Relaxed structures: CsLiI2

Films of CsLiI2 were cut with (001) or (100) faces. Each has the bulk's composition, and bare surfaces. Indices refer to the conventional cell of the ordered crystal (Immm). The in-plane lattice was held at the bulk's, and all atoms relaxed.

The (001) surface of CsLiI2 (Immm), 8.6 Å film, relaxed in r2SCAN (VASP):
8
Lattice="8.3195 0 0 0 4.7414 0 0 0 19.469" pbc="T T F"
I 4.16 0 6.511
Cs 0 0 7.411
Li 4.16 2.371 7.942
I 2.008 2.371 9.735
I 6.311 2.371 9.735
Li 4.16 2.371 11.527
Cs 0 0 12.058
I 4.16 0 12.958

The (001) surface of CsLiI2 (Immm), 8.6 Å film, relaxed in PBEsol (Quantum ESPRESSO):
8
Lattice="8.165 0 0 0 4.674 0 0 0 19.469" pbc="T T F"
I 4.082 0 6.557
Cs 0 0 7.469
Li 4.082 2.337 7.968
I 1.947 2.337 9.735
I 6.218 2.337 9.735
Li 4.082 2.337 11.501
Cs 0 0 12
I 4.082 0 12.912

The (100) surface of CsLiI2 (Immm), 11.7 Å film, relaxed in r2SCAN (VASP):
40
Lattice="8.3195 0 0 0 17.4463 0 0 0 22.3758" pbc="T T F"
Cs 4.16 2.545 6.436
Cs 4.16 14.901 6.436
I 0 3.23 6.463
I 2.051 8.723 6.456
I 6.269 8.723 6.456
I 0 14.217 6.463
Li 4.16 7.274 7.101
Li 4.16 10.172 7.101
I 2.16 0 8.657
I 6.159 0 8.657
Li 0 1.756 8.74
Cs 0 6.287 8.699
Cs 0 11.159 8.699
Li 0 15.69 8.74
I 4.16 5.347 8.941
I 4.16 12.1 8.941
Cs 4.16 2.236 11.188
I 0 3.19 11.188
Li 4.16 7.021 11.188
I 2.031 8.723 11.188
I 6.289 8.723 11.188
Li 4.16 10.425 11.188
I 0 14.257 11.188
Cs 4.16 15.21 11.188
I 4.16 5.347 13.435
I 4.16 12.1 13.435
Li 0 1.756 13.636
Li 0 15.69 13.636
I 2.16 0 13.719
I 6.159 0 13.719
Cs 0 6.287 13.676
Cs 0 11.159 13.676
Li 4.16 7.274 15.275
Li 4.16 10.172 15.275
Cs 4.16 2.545 15.94
I 0 3.23 15.913
I 2.051 8.723 15.92
I 6.269 8.723 15.92
I 0 14.217 15.913
Cs 4.16 14.901 15.94

The (100) surface of CsLiI2 (Immm), 11.7 Å film, relaxed in PBEsol (Quantum ESPRESSO):
40
Lattice="8.165 0 0 0 17.112 0 0 0 22.3758" pbc="T T F"
Cs 4.082 2.49 6.53
I 0 3.177 6.515
I 1.981 8.556 6.476
I 6.184 8.556 6.476
I 0 13.935 6.515
Cs 4.082 14.622 6.53
Li 4.082 7.119 7.091
Li 4.082 9.993 7.091
I 2.139 0 8.701
I 6.026 0 8.701
Cs 0 6.173 8.713
Cs 0 10.939 8.713
Li 0 1.744 8.778
Li 0 15.368 8.778
I 4.082 5.235 8.96
I 4.082 11.877 8.96
Cs 4.082 2.203 11.188
I 0 3.163 11.188
Li 4.082 6.89 11.188
I 1.961 8.556 11.188
I 6.204 8.556 11.188
Li 4.082 10.222 11.188
I 0 13.949 11.188
Cs 4.082 14.909 11.188
I 4.082 5.235 13.415
I 4.082 11.877 13.415
Li 0 1.744 13.598
Li 0 15.368 13.598
I 2.139 0 13.675
I 6.026 0 13.675
Cs 0 6.173 13.662
Cs 0 10.939 13.662
Li 4.082 7.119 15.284
Li 4.082 9.993 15.284
Cs 4.082 2.49 15.846
Cs 4.082 14.622 15.846
I 0 3.177 15.861
I 1.981 8.556 15.9
I 6.184 8.556 15.9
I 0 13.935 15.861
